Relaxed structures: ZrTiSn2S8

Sheets with different numbers of (100) layers were taken from layered ZrTiSn2S8, stacked as in the bulk. Indices refer to the conventional cell of the ordered crystal (P2). Each sheet stands free in vacuum, and its atoms and in-plane lattice relaxed.

A sheet of ZrTiSn2S8 (P2), 1 layer, relaxed in PBE+D3(BJ) (VASP):
12
Lattice="7.2645 0 0 0 6.221 0 0 0 15.9517" pbc="T T F"
S 3.62 1.935 6.514
S 0.031 2.068 6.495
S 1.913 5.205 6.504
S 5.357 5.188 6.551
Ti 3.489 0 7.976
Sn 7.21 0 7.976
Zr 1.943 3.11 7.976
Sn 5.471 3.11 7.976
S 1.913 1.016 9.448
S 5.357 1.033 9.4
S 3.62 4.286 9.438
S 0.031 4.153 9.456

A sheet of ZrTiSn2S8 (P2), 2 layers, relaxed in PBE+D3(BJ) (VASP):
24
Lattice="7.2606 0 0 0 6.2167 0 0 0 21.6932" pbc="T T F"
S 3.612 1.929 6.51
S 0.036 2.07 6.472
S 1.934 5.216 6.497
S 5.338 5.184 6.53
Sn 5.464 3.105 7.938
Sn 7.211 6.199 7.919
Ti 3.494 0.017 8.034
Zr 1.943 3.125 7.96
S 1.895 1.031 9.437
S 5.367 1.026 9.374
S 0.023 4.149 9.429
S 3.617 4.278 9.438
S 3.617 2.025 12.256
S 0.023 2.154 12.264
S 1.895 5.272 12.256
S 5.367 5.277 12.319
Ti 3.494 0.069 13.659
Zr 1.943 3.178 13.734
Sn 7.211 0.104 13.774
Sn 5.464 3.198 13.755
S 1.934 1.087 15.196
S 5.338 1.119 15.163
S 0.036 4.233 15.221
S 3.612 4.373 15.184
